Relaxed structures: Ca2BiSbO6

In Ca2BiSbO6, a fraction x of the Ca atoms was replaced by Sr. Every composition used one cell of 10 atoms with 2 of these sites, and the atoms and the lattice relaxed.

Ca2BiSbO6 (R3), relaxed in vdW-DF3-opt2 (Quantum ESPRESSO):
{"group": "R3", "cell": {"a": 5.757, "c": 14.994}, "sites": [["Bi", "3a", 0, 0, 0.78], ["Ca", "3a", 0, 0, 0.5079], ["Ca", "3a", 0, 0, 0.9996], ["O", "9b", 0.0163, 0.7344, 0.3819], ["O", "9b", 0.0526, 0.3449, 0.8936], ["Sb", "3a", 0, 0, 0.2923]]}

Ca2BiSbO6 (R3), relaxed in r2SCAN+D4 (our DFT code):
{"group": "R3", "cell": {"a": 5.722, "c": 14.914}, "sites": [["Bi", "3a", 0, 0, 0.2199], ["Ca", "3a", 0, 0, 0.4908], ["Ca", "3a", 0, 0, 0], ["O", "9b", 0.0152, 0.3909, 0.4394], ["O", "9b", 0.0717, 0.6891, 0.2858], ["Sb", "3a", 0, 0, 0.707]]}

SrCaBiSbO6 (R3), relaxed in PBEsol (our DFT code):
{"group": "R3", "cell": {"a": 5.933, "c": 14.155}, "sites": [["Bi", "3a", 0, 0, 0.7901], ["Ca", "3a", 0, 0, 0.5134], ["O", "9b", 0.0435, 0.6143, 0.0443], ["O", "9b", 0.0735, 0.372, 0.8771], ["Sb", "3a", 0, 0, 0.2897], ["Sr", "3a", 0, 0, 0.0491]]}

SrCaBiSbO6 (R3), relaxed in vdW-DF3-opt2 (Quantum ESPRESSO):
{"group": "R3", "cell": {"a": 5.97, "c": 14.208}, "sites": [["Bi", "3a", 0, 0, 0.7895], ["Ca", "3a", 0, 0, 0.5135], ["O", "9b", 0.0442, 0.6164, 0.0447], ["O", "9b", 0.0712, 0.3705, 0.8777], ["Sb", "3a", 0, 0, 0.2896], ["Sr", "3a", 0, 0, 0.0468]]}

SrCaBiSbO6 (R3), relaxed in r2SCAN+D4 (our DFT code):
{"group": "R3", "cell": {"a": 5.93, "c": 14.119}, "sites": [["Bi", "3a", 0, 0, 0.7896], ["Ca", "3a", 0, 0, 0.515], ["O", "9b", 0.0433, 0.6119, 0.0437], ["O", "9b", 0.0755, 0.3716, 0.8782], ["Sb", "3a", 0, 0, 0.2899], ["Sr", "3a", 0, 0, 0.0462]]}

Sr2BiSbO6 (R-3), relaxed in vdW-DF3-opt2 (Quantum ESPRESSO):
{"group": "R-3", "cell": {"a": 6.037, "c": 14.228}, "sites": [["Bi", "3b", 0, 0, 0.5], ["O", "18f", 0.036, 0.6088, 0.7489], ["Sb", "3a", 0, 0, 0], ["Sr", "6c", 0, 0, 0.2401]]}

Sr2BiSbO6 (R-3), relaxed in r2SCAN+D4 (our DFT code):
{"group": "R-3", "cell": {"a": 5.993, "c": 14.174}, "sites": [["Bi", "3b", 0, 0, 0.5], ["O", "18f", 0.0358, 0.6038, 0.7479], ["Sb", "3a", 0, 0, 0], ["Sr", "6c", 0, 0, 0.2414]]}
